Computed properties of Sb4SeS (Pc)

Sb4SeS was modelled from Bi4SeS (Pc; itself made from Bi2Se by substitution) by replacing Bi by Sb.

Method
The geometry is from PBEsol (VASP, 450 eV cutoff) under symmetry constraints. Values from the machine-learned potential MACE-MPA-0 follow a separate relaxation.

Computing times, on virtual CPUs of a shared Intel Xeon server
Method | k-points | One run
PBEsol (VASP) | 4×3×8 | 3.4 min on 1 CPU
r2SCAN (VASP) | 4×3×8 | 4.3 min on 2 CPUs
MACE-MPA-0 | n/a | under 1 s on 1 CPU
One run is the wall time to compute the 12-atom cell from scratch, at fixed geometry with those k-points, plus any analysis of its bands, orbitals and charges, which differs between methods.

A machine-learned potential finds that this structure, once disturbed, distorts and gains at least 36 meV per atom. The relaxed crystal lies within 0.1 Å of the higher symmetry Aem2. In a test of crystals so near a higher symmetry, about one in twenty had stopped over 1 meV per atom short of its minimum. The formation energy's elemental references include the S8 molecule. The density of states is a broadened average over interpolated bands, and can be 20% or more from the value at the Fermi level itself.

Structure
data_Sb4SeS
_symmetry_space_group_name_H-M 'Pc'
_symmetry_Int_Tables_number 7
_cell_length_a 6.963
_cell_length_b 11.459
_cell_length_c 4.029
_cell_angle_alpha 90
_cell_angle_beta 106.44
_cell_angle_gamma 90
loop_
_atom_site_label
_atom_site_fract_x
_atom_site_fract_y
_atom_site_fract_z
S1 0.67 0.1478 0.8359
Se1 0.3306 0.3589 0.1641
Sb1 0.9954 0.1207 0.5034
Sb2 0.0051 0.3776 0.4987
Sb3 0.3334 0.1242 0.1639
Sb4 0.6656 0.6382 0.3339

Properties
Property | Method and value
Formation energy (eV/atom) | PBEsol gives −0.022, MACE-MPA-0 gives −0.049
Volume per atom (Å³) | PBEsol gives 25.70, MACE-MPA-0 gives 29.15
Density of states within 0.4 eV of E_F (states/eV per atom) | PBEsol gives 0.47

It has no band gap in PBEsol.

Stability
At 0 K, MACE-MPA-0 finds it unstable, with imaginary vibration in a supercell of 24 atoms (down to 35i cm⁻¹).